Crystal record: Li4Sr4AsP3 (Pm)

This crystal was derived from LiSrAs (Pnma) by replacing 75% of the As by P in an ordered pattern.

We optimised the atoms and lattice with plane-wave PBEsol in VASP, keeping the symmetry. We then ran G0W0@HSE06 (VASP) on the result. For comparison we relaxed it with the machine-learned potential PET-OMAD-S.

Computing times, on virtual CPUs of a shared Intel Xeon server
Method | k-points | One run
PBEsol (VASP) | 3×5×3 | 2 min on 1 CPU
mTASK (VASP) | 3×5×3 | 24 min on 1 CPU
B3LYP (VASP) | 2×3×2 | 2.1 min on 6 CPUs
HSE06 (VASP) | 2×3×2 | 2.5 min on 6 CPUs
G0W0@HSE06 (VASP) | 2×3×2 | 23 min on 16 CPUs
evGW@r2SCAN (VASP) | 2×3×2 | 11 min on 16 CPUs
PET-OMAD-S | n/a | under 1 s on 1 CPU
One run is the wall time to compute the 12-atom cell from scratch, at fixed geometry with those k-points, plus any analysis of its bands, orbitals and charges, which differs between methods.

The G0W0@HSE06 gap is rough, as its basis and k-mesh aren't fully converged. The formation energy's elemental references include orthorhombic P.

The crystal is monoclinic (Pm). Its primitive cell in extended XYZ format, in Å:
12
Lattice="-0.0102 0 -7.4212 0 4.3966 0 7.874 0 0.0111" pbc="T T T"
Li 4.479 1.099 -4.859
Li 3.349 3.297 -2.591
Li 0.546 3.297 -6.297
Li 7.341 1.099 -1.105
P 7.122 1.099 -5.767
P 0.755 3.297 -1.645
P 3.164 3.297 -5.354
As 4.693 1.099 -2.055
Sr 1.581 1.099 -3.769
Sr 6.305 3.297 -3.652
Sr 5.527 3.297 -7.328
Sr 2.321 1.099 -0.039

Property | Method and value
Band gap (eV) | PBEsol gives 1.07, G0W0@HSE06 gives 2.24
Formation energy (eV/atom) | PBEsol gives −1.013, PET-OMAD-S gives −1.016
Volume per atom (Å³) | PBEsol gives 21.41, PET-OMAD-S gives 21.34
Bulk modulus (GPa) | PBEsol gives 45, PET-OMAD-S gives 42
Harmonic-mean electron mass (m_e) | PBEsol gives 0.480
Harmonic-mean hole mass (m_e) | PBEsol gives 0.35

In PBEsol the gap is direct; the valence edge is mainly P p and As p; the conduction edge is mainly Sr d. evGW@r2SCAN tends to overestimate gaps. The self-consistent evGW@r2SCAN in the program VASP gives a band gap of 2.24 eV.

At 0 K, PBEsol finds no imaginary vibration at the zone centre.